Ca2HfS4 (Pbam)

Ca2HfS4 was derived from Sr2HfS4 (Pbam) by replacing Sr by Ca.

r2SCAN: meta-GGA DFT (VASP), gave the structure
HSE06: hybrid DFT (VASP), at the r2SCAN geometry
PBEsol: plane-wave DFT (VASP), relaxed for itself
PET-OMAD-S: machine-learned potential, relaxed for itself

Computing times, on virtual CPUs of a shared Intel Xeon server
Method | k-points | One run
r2SCAN (VASP) | 4×2×6 | not given
PBEsol (VASP) | 4×2×6 | not given
mBEEF (VASP) | 4×2×6 | not given
GLLB-SC (GPAW) | 4×2×6 | 4.9 min on 2 CPUs
HSE06 (VASP) | 2×1×4 | not given
DD-RSH-CAM (VASP) | 2×1×4 | not given
PET-OMAD-S | n/a | under 1 s on 1 CPU
One run is the wall time to compute the 14-atom cell from scratch, at fixed geometry with those k-points, plus any analysis of its bands, orbitals and charges, which differs between methods. One run of DD-RSH-CAM (VASP) leaves out the run for its permittivity.

The formation energy's elemental references include the S8 molecule.

data_Ca2HfS4
_symmetry_space_group_name_H-M 'Pbam'
_symmetry_Int_Tables_number 55
_cell_length_a 6.997
_cell_length_b 11.717
_cell_length_c 3.864
_cell_angle_alpha 90
_cell_angle_beta 90
_cell_angle_gamma 90
loop_
_atom_site_label
_atom_site_fract_x
_atom_site_fract_y
_atom_site_fract_z
S1 0.2346 0.0461 0
S2 0.3793 0.2983 0.5
Ca1 0.0937 0.3172 0
Hf1 0 0 0.5

Ca has 7 S at 2.79 to 3.33 Å; Hf has 6 S at 2.51 to 2.59 Å.

At 0 K, PET-OMAD-S finds no imaginary vibration in a supercell of 56 atoms.

Band gap (eV): r2SCAN gives 1.80, HSE06 gives 2.35, PBEsol gives 1.22
Formation energy (eV/atom): r2SCAN gives −2.171, PBEsol gives −1.933, PET-OMAD-S gives −1.947
Volume per atom (Å³): r2SCAN gives 22.63, PBEsol gives 21.86, PET-OMAD-S gives 21.86
Bulk modulus (GPa): r2SCAN gives 64, PBEsol gives 63, PET-OMAD-S gives 60
Harmonic-mean electron mass (m_e): r2SCAN gives 0.582, PBEsol gives 0.510
Harmonic-mean hole mass (m_e): r2SCAN gives 0.71, PBEsol gives 0.62

In r2SCAN the gap is direct; the valence edge is mainly S p; the conduction edge is mainly Hf d.